Relaxed structures: LiTiPt2

In LiTiPt2, every Pt atom was replaced by Rh, Pd, Ag or Ir. Each began in the structure of LiTiPt2, and the atoms and the lattice relaxed within its symmetry.

LiTiPt2 (Fm-3m), unstable to distortion according to a learned potential, relaxed in PBEsol (VASP):
{"group": "Fm-3m", "cell": {"a": 6.079}, "sites": [["Li", "4a", 0, 0, 0], ["Pt", "8c", 0.25, 0.25, 0.25], ["Ti", "4b", 0, 0, 0.5]]}

LiTiRh2 (Fm-3m), relaxed in PBEsol (VASP):
{"group": "Fm-3m", "cell": {"a": 5.939}, "sites": [["Li", "4a", 0, 0, 0], ["Rh", "8c", 0.25, 0.25, 0.25], ["Ti", "4b", 0, 0, 0.5]]}

LiTiPd2 (Fm-3m), relaxed in PBEsol (VASP):
{"group": "Fm-3m", "cell": {"a": 6.082}, "sites": [["Li", "4a", 0, 0, 0], ["Pd", "8c", 0.25, 0.25, 0.25], ["Ti", "4b", 0, 0, 0.5]]}

LiTiIr2 (Fm-3m), relaxed in PBEsol (VASP):
{"group": "Fm-3m", "cell": {"a": 5.964}, "sites": [["Ir", "8c", 0.25, 0.25, 0.25], ["Li", "4a", 0, 0, 0], ["Ti", "4b", 0, 0, 0.5]]}

LiTiAg2 (Fm-3m), held on the lattice of LiTiPt2, relaxed in PBEsol (VASP):
{"group": "Fm-3m", "cell": {"a": 6.079}, "sites": [["Ag", "8c", 0.25, 0.25, 0.25], ["Li", "4a", 0, 0, 0], ["Ti", "4b", 0, 0, 0.5]]}
